Relaxed structures: InGaAl2O6

In InGaAl2O6, a fraction x of the Al atoms was replaced by Sc. Every composition used one cell of 10 atoms with 2 of these sites, and the atoms and the lattice relaxed.

InGaSc2O6 (Cm), relaxed in PBE (VASP):
{"group": "Cm", "cell": {"a": 13.285, "b": 3.294, "c": 6.165, "beta": 102.95}, "sites": [["Ga", "2a", 0.4088, 0.5, 0.2092], ["In", "2a", 0.1577, 0.5, 0.3162], ["O", "2a", 0.0029, 0.5, 0.7377], ["O", "2a", 0.1596, 0, 0.0987], ["O", "2a", 0.1778, 0, 0.5689], ["O", "2a", 0.3326, 0.5, 0.4361], ["O", "2a", 0.3451, 0.5, 0.9031], ["O", "2a", 0.4853, 0, 0.2505], ["Sc", "2a", 0.0851, 0, 0.7874], ["Sc", "2a", 0.345, 0, 0.6921]]}
